Relaxed structures: Ni2B

Hydrostatic pressure was applied to Ni2B. The atoms and the lattice relaxed at each pressure.

Ni2B (I4/mcm), relaxed in MS-PBEl (VASP):
{"group": "I4/mcm", "cell": {"a": 4.926, "c": 4.228}, "sites": [["B", "4a", 0, 0, 0.25], ["Ni", "8h", 0.1685, 0.3315, 0.5]]}

Ni2B (I4/mcm), at 1.5 GPa, relaxed in r2SCAN (our DFT code):
{"group": "I4/mcm", "cell": {"a": 4.92, "c": 4.205}, "sites": [["B", "4a", 0, 0, 0.25], ["Ni", "8h", 0.1688, 0.3312, 0.5]]}

Ni2B (I4/mcm), at 1.5 GPa, relaxed in PBEsol (our DFT code):
{"group": "I4/mcm", "cell": {"a": 4.911, "c": 4.201}, "sites": [["B", "4a", 0, 0, 0.25], ["Ni", "8h", 0.1687, 0.3313, 0.5]]}

Ni2B (I4/mcm), at 1.5 GPa, relaxed in MS-PBEl (VASP):
{"group": "I4/mcm", "cell": {"a": 4.918, "c": 4.219}, "sites": [["B", "4a", 0, 0, 0.25], ["Ni", "8h", 0.1684, 0.3316, 0.5]]}

Ni2B (I4/mcm), at 1.5 GPa, relaxed in HSE06 (our DFT code):
{"group": "I4/mcm", "cell": {"a": 4.89, "c": 4.244}, "sites": [["B", "4a", 0, 0, 0.25], ["Ni", "8h", 0.1706, 0.3294, 0.5]]}

Ni2B (I4/mcm), at 3 GPa, relaxed in r2SCAN (our DFT code):
{"group": "I4/mcm", "cell": {"a": 4.912, "c": 4.196}, "sites": [["B", "4a", 0, 0, 0.25], ["Ni", "8h", 0.1686, 0.3314, 0.5]]}

Ni2B (I4/mcm), at 3 GPa, relaxed in PBEsol (our DFT code):
{"group": "I4/mcm", "cell": {"a": 4.903, "c": 4.192}, "sites": [["B", "4a", 0, 0, 0.25], ["Ni", "8h", 0.1686, 0.3314, 0.5]]}

Ni2B (I4/mcm), at 3 GPa, relaxed in MS-PBEl (VASP):
{"group": "I4/mcm", "cell": {"a": 4.91, "c": 4.21}, "sites": [["B", "4a", 0, 0, 0.25], ["Ni", "8h", 0.1682, 0.3318, 0.5]]}

Ni2B (I4/mcm), at 3 GPa, relaxed in HSE06 (our DFT code):
{"group": "I4/mcm", "cell": {"a": 4.883, "c": 4.234}, "sites": [["B", "4a", 0, 0, 0.25], ["Ni", "8h", 0.1704, 0.3296, 0.5]]}

Ni2B (I4/mcm), at 4.5 GPa, relaxed in r2SCAN (our DFT code):
{"group": "I4/mcm", "cell": {"a": 4.905, "c": 4.187}, "sites": [["B", "4a", 0, 0, 0.25], ["Ni", "8h", 0.1685, 0.3315, 0.5]]}

Ni2B (I4/mcm), at 4.5 GPa, relaxed in PBEsol (our DFT code):
{"group": "I4/mcm", "cell": {"a": 4.896, "c": 4.183}, "sites": [["B", "4a", 0, 0, 0.25], ["Ni", "8h", 0.1685, 0.3315, 0.5]]}

Ni2B (I4/mcm), at 4.5 GPa, relaxed in MS-PBEl (VASP):
{"group": "I4/mcm", "cell": {"a": 4.903, "c": 4.202}, "sites": [["B", "4a", 0, 0, 0.25], ["Ni", "8h", 0.1681, 0.3319, 0.5]]}

Ni2B (I4/mcm), at 4.5 GPa, relaxed in HSE06 (our DFT code):
{"group": "I4/mcm", "cell": {"a": 4.875, "c": 4.225}, "sites": [["B", "4a", 0, 0, 0.25], ["Ni", "8h", 0.1702, 0.3298, 0.5]]}

Ni2B (I4/mcm), at 6 GPa, relaxed in r2SCAN (our DFT code):
{"group": "I4/mcm", "cell": {"a": 4.897, "c": 4.178}, "sites": [["B", "4a", 0, 0, 0.25], ["Ni", "8h", 0.1684, 0.3316, 0.5]]}

Ni2B (I4/mcm), at 6 GPa, relaxed in PBEsol (our DFT code):
{"group": "I4/mcm", "cell": {"a": 4.889, "c": 4.175}, "sites": [["B", "4a", 0, 0, 0.25], ["Ni", "8h", 0.1683, 0.3317, 0.5]]}

Ni2B (I4/mcm), at 6 GPa, relaxed in MS-PBEl (VASP):
{"group": "I4/mcm", "cell": {"a": 4.895, "c": 4.193}, "sites": [["B", "4a", 0, 0, 0.25], ["Ni", "8h", 0.168, 0.332, 0.5]]}

Ni2B (I4/mcm), at 6 GPa, relaxed in HSE06 (our DFT code):
{"group": "I4/mcm", "cell": {"a": 4.868, "c": 4.215}, "sites": [["B", "4a", 0, 0, 0.25], ["Ni", "8h", 0.17, 0.33, 0.5]]}

Ni2B (I4/mcm), at 6 GPa, relaxed in LDA (CP2K):
{"group": "I4/mcm", "cell": {"a": 4.842, "c": 4.138}, "sites": [["B", "4a", 0, 0, 0.25], ["Ni", "8h", 0.1681, 0.3319, 0.5]]}
